Relaxed structures: Al2O3

The outermost plane of Al on both faces of a (100) film of Al2O3 was replaced by Sc or Ga. The film has 20 atoms in its cell. They relaxed, at the in-plane lattice that an earlier step gave it.

A (100) film of Al2O3, about 12 Å thick, relaxed in PBEsol (VASP):
20
Lattice="2.9304 0 0 0 5.655 0 0 0 22.6987" pbc="T T F"
O 1.465 1.622 6.579
O 1.465 4.071 6.561
Al 0 2.85 6.822
Al 1.465 0.015 7.384
O 0 0.001 8.393
O 0 2.869 8.646
Al 1.465 2.837 9.616
Al 0 0.076 10.274
O 1.465 1.259 10.389
O 1.465 4.411 10.468
O 0 5.562 12.231
O 0 3.06 12.31
Al 1.465 4.243 12.425
Al 0 1.482 13.083
O 1.465 1.449 14.053
O 1.465 4.318 14.306
Al 0 4.304 15.315
Al 1.465 1.468 15.876
O 0 0.247 16.138
O 0 2.697 16.119

A (100) film of Al2O3, about 12 Å thick, with Sc for the outermost Al, relaxed in PBEsol (VASP):
20
Lattice="2.9304 0 0 0 5.655 0 0 0 22.6581" pbc="T T F"
O 1.465 1.477 6.378
O 1.465 4.221 6.356
Sc 0 2.851 6.605
Al 1.465 0.015 7.341
O 0 5.654 8.365
O 0 2.868 8.632
Al 1.465 2.836 9.605
Al 0 0.072 10.249
O 1.465 1.255 10.37
O 1.465 4.414 10.447
O 0 5.56 12.211
O 0 3.064 12.288
Al 1.465 4.247 12.409
Al 0 1.483 13.053
O 1.465 1.451 14.026
O 1.465 4.319 14.293
Al 0 4.304 15.317
Sc 1.465 1.467 16.053
O 0 0.098 16.302
O 0 2.842 16.28

A (100) film of Al2O3, about 12 Å thick, with Ga for the outermost Al, relaxed in PBEsol (VASP):
20
Lattice="2.9304 0 0 0 5.655 0 0 0 22.6581" pbc="T T F"
O 1.465 1.572 6.475
O 1.465 4.125 6.455
Ga 0 2.851 6.721
Al 1.465 0.016 7.354
O 0 0.003 8.362
O 0 2.871 8.636
Al 1.465 2.836 9.6
Al 0 0.073 10.252
O 1.465 1.255 10.369
O 1.465 4.414 10.446
O 0 5.56 12.212
O 0 3.063 12.289
Al 1.465 4.246 12.406
Al 0 1.483 13.058
O 1.465 1.447 14.022
O 1.465 4.316 14.296
Al 0 4.303 15.304
Ga 1.465 1.467 15.937
O 0 0.193 16.203
O 0 2.747 16.183
